Relaxed structures: HfSiSe

In HfSiSe, every Se atom was replaced by S or Te. Each began in the structure of HfSiSe, and the atoms and the lattice relaxed within its symmetry.

HfSiSe (P4/nmm), relaxed in PBEsol (GPAW):
{"group": "P4/nmm", "origin": 2, "cell": {"a": 3.584, "c": 8.239}, "sites": [["Hf", "2c", 0.25, 0.25, 0.7437], ["Se", "2c", 0.25, 0.25, 0.38], ["Si", "2a", 0.25, 0.75, 0]]}

HfSiSe (P4/nmm), relaxed in rVV10 (VASP) (doubtful: it relaxed to a cell whose proportions differ from the given one's by over 8%):
{"group": "P4/nmm", "origin": 2, "cell": {"a": 3.578, "c": 9.115}, "sites": [["Hf", "2c", 0.25, 0.25, 0.7653], ["Se", "2c", 0.25, 0.25, 0.361], ["Si", "2a", 0.25, 0.75, 0]]}

HfSiSe (P4/nmm), relaxed in r2SCAN (VASP) (doubtful: it relaxed to a cell whose proportions differ from the given one's by over 8%):
{"group": "P4/nmm", "origin": 2, "cell": {"a": 3.525, "c": 9.28}, "sites": [["Hf", "2c", 0.25, 0.25, 0.7709], ["Se", "2c", 0.25, 0.25, 0.3517], ["Si", "2a", 0.25, 0.75, 0]]}

HfSiS (P4/nmm), relaxed in PBEsol (GPAW):
{"group": "P4/nmm", "origin": 2, "cell": {"a": 3.506, "c": 7.934}, "sites": [["Hf", "2c", 0.25, 0.25, 0.7297], ["S", "2c", 0.25, 0.25, 0.3811], ["Si", "2a", 0.25, 0.75, 0]]}

HfSiS (P4/nmm), relaxed in rVV10 (VASP):
{"group": "P4/nmm", "origin": 2, "cell": {"a": 3.56, "c": 8.091}, "sites": [["Hf", "2c", 0.25, 0.25, 0.7331], ["S", "2c", 0.25, 0.25, 0.3787], ["Si", "2a", 0.25, 0.75, 0]]}
